Hexagonal KBaSb from first principles

The starting structure is a calculated one, made by putting other elements into a structure from the Materials Project or the Crystallography Open Database and relaxing it with the learned potential PET-OMat.

We optimised the atoms and lattice with plane-wave r2SCAN in VASP, keeping the symmetry. For comparison we relaxed it with the hybrid HSE06 (VASP), PBEsol (GPAW) and the machine-learned potential PET-OMat-S.

Computing times, on virtual CPUs of a shared Intel Xeon server
Method | k-points | One run
r2SCAN (VASP) | 3×3×5 | not given
r2SCAN (GPAW) | 3×3×5 | 15 min on 8 CPUs
PBEsol (GPAW) | 3×3×5 | 2.7 min on 2 CPUs
MS2 (GPAW) | 3×3×5 | 15 min on 8 CPUs
MN12-SX (VASP) | 2×2×3 | not given
HSE06 (VASP) | 2×2×3 | not given
PET-OMat-S | n/a | under 1 s on 1 CPU
One run is the wall time to compute the 9-atom cell from scratch, at fixed geometry with those k-points, plus any analysis of its bands, orbitals and charges, which differs between methods. Semilocal runs correct the energies, forces and stresses of HSE06 (VASP) for a coarse k-mesh, and a single run's time leaves them out.

Spin-orbit coupling is left out of the properties listed below, though the crystal holds Sb. The HSE06 k-mesh is coarse, which can put its gap about 0.05 eV off.

The crystal is hexagonal (P-62m). Its primitive cell in fractional coordinates:
a, b, c = 9.029, 9.029, 5.23 Å; α, β, γ = 90°, 90°, 120°
K 0.2472 0 0
K 0.7528 0.7528 0
K 0 0.2472 0
Sb 0 0 0.5
Sb 0.3333 0.6667 0
Sb 0.6667 0.3333 0
Ba 0.5897 0 0.5
Ba 0.4103 0.4103 0.5
Ba 0 0.5897 0.5

At 0 K, PBEsol finds no imaginary vibration at the zone centre.

Property | r2SCAN | HSE06 | PBEsol | PET-OMat-S
Band gap (eV) | 1.02 | 1.22 | 0.58 | n/a
Formation energy (eV/atom) | −0.963 | −0.878 | −0.756 | −0.748
Volume per atom (Å³) | 41.02 | 40.95 | 39.31 | 41.78
Bulk modulus (GPa) | 24 | n/a | 24 | 22
Harmonic-mean electron mass (m_e) | 0.260 | 0.212 | 0.179 | n/a
Harmonic-mean hole mass (m_e) | 0.34 | 0.32 | 0.22 | n/a
Shear modulus (GPa) | 14 | n/a | 14 | 12
Debye temperature from elasticity (K) | 176 | n/a | 175 | 168
Highest TO phonon at Γ (cm⁻¹) | n/a | n/a | 154 | 147

In r2SCAN the gap is direct; the valence edge is mainly Sb p.